Relaxed structures: GeSi5

In GeSi5, every Ge atom was replaced by C or Sn. Each began in the structure of GeSi5, and the atoms and the lattice relaxed within its symmetry.

GeSi5 (P-3m1), relaxed in PBEsol (VASP):
{"group": "P-3m1", "cell": {"a": 3.851, "c": 19.09}, "sites": [["Ge", "2d", "1/3", "2/3", 0.6882], ["Si", "2d", "1/3", "2/3", 0.0206], ["Si", "2d", "1/3", "2/3", 0.1447], ["Si", "2d", "1/3", "2/3", 0.3556], ["Si", "2d", "1/3", "2/3", 0.4794], ["Si", "2d", "1/3", "2/3", 0.8144]]}

CSi5 (P-3m1), relaxed in PBEsol (VASP):
{"group": "P-3m1", "cell": {"a": 3.556, "c": 18.102}, "sites": [["C", "2d", "1/3", "2/3", 0.6858], ["Si", "2d", "1/3", "2/3", 0.0261], ["Si", "2d", "1/3", "2/3", 0.1546], ["Si", "2d", "1/3", "2/3", 0.3439], ["Si", "2d", "1/3", "2/3", 0.4738], ["Si", "2d", "1/3", "2/3", 0.7918]]}

SnSi5 (P-3m1), relaxed in PBEsol (VASP):
{"group": "P-3m1", "cell": {"a": 3.946, "c": 19.674}, "sites": [["Si", "2d", "1/3", "2/3", 0.0187], ["Si", "2d", "1/3", "2/3", 0.1393], ["Si", "2d", "1/3", "2/3", 0.3617], ["Si", "2d", "1/3", "2/3", 0.481], ["Si", "2d", "1/3", "2/3", 0.8236], ["Sn", "2d", "1/3", "2/3", 0.6919]]}

SnSi5 (P-3m1), held on the lattice of GeSi5, relaxed in PBEsol (VASP):
{"group": "P-3m1", "cell": {"a": 3.851, "c": 19.087}, "sites": [["Si", "2d", "1/3", "2/3", 0.0181], ["Si", "2d", "1/3", "2/3", 0.1392], ["Si", "2d", "1/3", "2/3", 0.3617], ["Si", "2d", "1/3", "2/3", 0.4814], ["Si", "2d", "1/3", "2/3", 0.8249], ["Sn", "2d", "1/3", "2/3", 0.6935]]}
